Relaxed structures: Sn3Si2

In Sn3Si2, one Si atom in 12 (next to 1 Si and 3 Sn) was replaced by Al or Ge. All runs used one cell of 30 atoms, in which the atoms and the lattice relaxed.

Sn3Si2 (Cm), relaxed in r2SCAN:
{"group": "Cm", "cell": {"a": 7.443, "b": 21.711, "c": 4.307, "beta": 125.34}, "sites": [["Si", "2a", 0.0091, 0, 0.5089], ["Si", "2a", 0.2161, 0, 0.2161], ["Si", "4b", 0.2602, 0.4155, 0.2604], ["Sn", "4b", 0.0128, 0.4117, 0.5129], ["Sn", "4b", 0.2622, 0.1976, 0.2621], ["Sn", "4b", 0.4772, 0.3122, 0.4771]]}

Sn3Si2 (Cm), relaxed in PBEsol:
{"group": "Cm", "cell": {"a": 7.413, "b": 21.618, "c": 4.29, "beta": 125.35}, "sites": [["Si", "2a", 0.0106, 0, 0.5104], ["Si", "2a", 0.2144, 0, 0.2143], ["Si", "4b", 0.2596, 0.4159, 0.2599], ["Sn", "4b", 0.0126, 0.4121, 0.5129], ["Sn", "4b", 0.2634, 0.1977, 0.2631], ["Sn", "4b", 0.4769, 0.3126, 0.4767]]}

Sn3Si2 (Cm), relaxed in HSE06:
{"group": "Cm", "cell": {"a": 7.433, "b": 21.67, "c": 4.3, "beta": 125.34}, "sites": [["Si", "2a", 0.2826, 0.5, 0.7826], ["Si", "2a", 0.4917, 0.5, 0.4918], ["Si", "4b", 0.2401, 0.0848, 0.74], ["Sn", "4b", 0.0221, 0.188, 0.5222], ["Sn", "4b", 0.2385, 0.3024, 0.7386], ["Sn", "4b", 0.4872, 0.0885, 0.4871]]}

Al substituting for Si (next to 1 Si and 3 Sn) in Sn3Si2 (Cm), 1 in 12, relaxed in r2SCAN:
30
Lattice="-4.2683 0.0026 -6.1205 -8.5509 -0.0009 6.1306 -2.1357 10.9082 -3.0639" pbc="T T T"
Sn -6.379 4.119 -6.285
Sn -6.427 8.988 -6.083
Si -4.287 0.006 -4.787
Sn -8.521 4.304 -4.512
Sn -4.271 4.273 -4.471
Si -8.539 9.064 -4.544
Al -4.274 9.094 -4.531
Sn -4.291 6.776 -3.258
Sn -8.524 6.807 -3.232
Sn -8.559 1.939 -2.961
Sn -4.249 1.9 -2.972
Si -12.821 10.901 -3.01
Si -10.66 10.895 -1.743
Si -6.399 1.848 -1.466
Si -10.691 1.852 -1.44
Si -2.131 1.859 -1.436
Sn -10.658 6.605 -1.45
Sn -6.386 6.575 -1.433
Sn -2.182 6.601 -1.448
Sn -10.699 4.11 -0.139
Sn -6.425 4.088 -0.129
Si -6.401 0.005 0.039
Si -2.146 0.065 0.104
Sn -10.667 8.986 0.056
Sn -6.409 8.978 0.072
Si -4.277 0.025 1.357
Sn -8.56 4.303 1.645
Si -8.541 9.056 1.581
Sn -8.567 6.816 2.923
Sn -8.557 1.904 3.146

Al substituting for Si (next to 1 Si and 3 Sn) in Sn3Si2 (Cm), 1 in 12, relaxed in PBEsol:
30
Lattice="-4.2491 0.0027 -6.1011 -8.5113 -0.0006 6.1104 -2.1264 10.8566 -3.0543" pbc="T T T"
Sn -6.344 4.091 -6.271
Sn -6.399 8.951 -6.066
Si -4.265 0.006 -4.78
Sn -8.478 4.285 -4.496
Si -8.5 9.031 -4.534
Al -4.255 9.075 -4.526
Sn -4.253 4.254 -4.448
Sn -4.276 6.761 -3.259
Sn -8.479 6.783 -3.226
Sn -4.227 1.882 -2.961
Si -12.763 10.847 -2.994
Sn -8.522 1.927 -2.949
Si -10.611 10.841 -1.748
Si -6.369 1.832 -1.465
Si -10.644 1.835 -1.437
Si -2.12 1.838 -1.435
Sn -6.354 6.541 -1.422
Sn -10.606 6.569 -1.445
Sn -2.184 6.567 -1.442
Sn -10.652 4.083 -0.139
Sn -6.398 4.059 -0.127
Si -6.371 0.006 0.045
Si -2.137 0.069 0.12
Sn -10.614 8.946 0.052
Sn -6.38 8.94 0.072
Si -4.261 0.026 1.35
Sn -8.524 4.284 1.649
Si -8.503 9.02 1.572
Sn -8.532 6.793 2.917
Sn -8.517 1.884 3.133

Al substituting for Si (next to 1 Si and 3 Sn) in Sn3Si2 (Cm), 1 in 12, relaxed in HSE06:
30
Lattice="-4.2533 0.0022 -6.1188 -8.5202 -0.0002 6.1284 -2.1284 10.8922 -3.0622" pbc="T T T"
Sn -6.356 4.114 -6.285
Sn -6.407 8.974 -6.086
Si -4.272 0.007 -4.783
Sn -8.489 4.298 -4.507
Sn -4.256 4.265 -4.465
Si -8.508 9.051 -4.542
Al -4.26 9.084 -4.531
Sn -4.278 6.764 -3.263
Sn -8.491 6.796 -3.234
Sn -8.529 1.937 -2.96
Sn -4.233 1.897 -2.971
Si -12.777 10.885 -3.008
Si -10.622 10.88 -1.741
Si -6.375 1.847 -1.465
Si -10.654 1.851 -1.441
Si -2.123 1.859 -1.436
Sn -10.619 6.594 -1.446
Sn -6.361 6.565 -1.425
Sn -2.176 6.589 -1.443
Sn -10.662 4.103 -0.141
Sn -6.402 4.082 -0.13
Si -6.378 0.007 0.04
Si -2.139 0.066 0.104
Sn -10.628 8.972 0.052
Sn -6.386 8.965 0.072
Si -4.261 0.027 1.361
Sn -8.531 4.295 1.648
Si -8.511 9.042 1.58
Sn -8.538 6.803 2.918
Sn -8.527 1.9 3.144

Ge substituting for Si (next to 1 Si and 3 Sn) in Sn3Si2 (Cm), 1 in 12, relaxed in r2SCAN:
30
Lattice="-4.3128 -0.0014 -6.0804 -8.6237 0.0013 6.079 -2.1563 10.8713 -3.0377" pbc="T T T"
Sn -6.466 4.084 -6.217
Sn -6.498 8.948 -6.023
Si -4.315 0.007 -4.766
Sn -8.623 4.294 -4.49
Sn -4.313 4.279 -4.486
Si -8.629 9.035 -4.494
Ge -4.313 9.031 -4.503
Sn -8.621 6.785 -3.183
Sn -4.317 6.754 -3.164
Sn -8.626 1.924 -2.958
Sn -4.309 1.915 -2.957
Si -10.781 1.84 -1.456
Si -6.467 1.843 -1.459
Si -2.156 1.846 -1.455
Sn -10.776 6.568 -1.455
Sn -6.476 6.575 -1.438
Sn -2.154 6.57 -1.447
Sn -10.78 4.083 -0.136
Sn -6.472 4.084 -0.132
Si -10.781 0.001 0.053
Si -6.467 0.006 0.051
Si -2.159 0.031 0.074
Sn -10.751 8.947 0.056
Sn -6.467 8.956 0.079
Si -8.62 0.005 1.309
Si -4.314 0.009 1.32
Sn -8.627 4.292 1.598
Si -8.618 9.034 1.584
Sn -8.624 6.788 2.901
Sn -8.624 1.917 3.121

Ge substituting for Si (next to 1 Si and 3 Sn) in Sn3Si2 (Cm), 1 in 12, relaxed in PBEsol:
30
Lattice="-4.2962 -0.0014 -6.0558 -8.5896 0.0013 6.0538 -2.1481 10.8256 -3.0255" pbc="T T T"
Sn -6.441 4.057 -6.194
Sn -6.474 8.917 -6.001
Si -4.299 0.007 -4.757
Sn -8.589 4.279 -4.465
Sn -4.297 4.263 -4.461
Si -8.595 9.008 -4.48
Ge -4.296 9.003 -4.488
Sn -4.302 6.733 -3.152
Sn -8.587 6.766 -3.174
Sn -8.592 1.91 -2.947
Sn -4.291 1.899 -2.946
Si -10.738 1.823 -1.453
Si -6.441 1.826 -1.457
Si -2.147 1.829 -1.453
Sn -10.734 6.537 -1.444
Sn -6.453 6.545 -1.423
Sn -2.146 6.539 -1.434
Sn -10.739 4.057 -0.138
Sn -6.448 4.057 -0.133
Si -10.74 0.001 0.061
Si -6.441 0.007 0.059
Si -2.151 0.033 0.083
Sn -10.706 8.915 0.052
Sn -6.44 8.926 0.078
Si -8.586 0.005 1.292
Si -4.297 0.01 1.305
Sn -8.594 4.276 1.6
Si -8.583 9.007 1.574
Sn -8.591 6.769 2.886
Sn -8.589 1.9 3.107

Ge substituting for Si (next to 1 Si and 3 Sn) in Sn3Si2 (Cm), 1 in 12, relaxed in HSE06:
30
Lattice="-4.3055 -0.0015 -6.0734 -8.6097 0.0015 6.0725 -2.1527 10.8516 -3.0341" pbc="T T T"
Sn -6.455 4.08 -6.206
Sn -6.489 8.925 -6.017
Si -4.308 0.007 -4.752
Sn -8.608 4.288 -4.488
Sn -4.306 4.272 -4.485
Si -8.615 9.013 -4.491
Ge -4.306 9.008 -4.499
Sn -4.311 6.735 -3.155
Sn -8.606 6.769 -3.176
Sn -8.612 1.928 -2.954
Sn -4.302 1.917 -2.953
Si -10.763 1.843 -1.455
Si -6.456 1.846 -1.459
Si -2.152 1.849 -1.454
Sn -10.758 6.555 -1.458
Sn -6.465 6.562 -1.439
Sn -2.151 6.556 -1.449
Sn -10.762 4.08 -0.131
Sn -6.462 4.08 -0.128
Si -10.763 0.001 0.048
Si -6.456 0.007 0.046
Si -2.155 0.032 0.07
Sn -10.732 8.924 0.055
Sn -6.456 8.934 0.08
Si -8.605 0.005 1.315
Si -4.307 0.01 1.328
Sn -8.613 4.286 1.594
Si -8.603 9.012 1.581
Sn -8.61 6.772 2.902
Sn -8.61 1.919 3.118
